Relaxed structures: ScBi2FeO6

In ScBi2FeO6, one Bi atom in 6 (site 2 of 2) was replaced by Sn or Pb. All runs used one cell of 30 atoms, in which the atoms and the lattice relaxed.

Sn substituting for Bi (site 2 of 2) in ScBi2FeO6 (R3), 1 in 6, spin-polarized, relaxed in PBEsol (VASP):
30
Lattice="-2.7945 4.8401 0 -2.7945 -4.8401 0 0 0 14.1689" pbc="T T T"
Sn 0 0 0.16
Sc -2.794 1.613 0.704
O -1.528 0.322 1.638
O -4.546 1.162 1.638
O -2.309 3.356 1.638
Bi -2.794 -1.613 2.353
Fe 0 0 3.155
O -3.25 -3.154 4.023
O -1.232 -1.238 4.023
O -3.901 -0.448 4.023
Bi -2.794 1.613 4.755
Sc -2.794 -1.613 5.488
O -2.323 0.118 6.439
O -4.325 1.953 6.439
O -1.735 2.769 6.439
Bi 0 0 7.095
Fe -2.794 1.613 7.875
O -4.031 0.385 8.788
O -1.112 1.156 8.788
O -3.24 3.299 8.788
Bi -2.794 -1.613 9.407
Sc 0 0 10.238
O -2.238 -3.072 11.124
O -4.336 -1.366 11.124
O -1.81 -0.402 11.124
Bi -2.794 1.613 11.725
Fe -2.794 -1.613 12.566
O -3.636 0.073 13.48
O -1.04 1.655 13.48
O -3.708 3.112 13.48
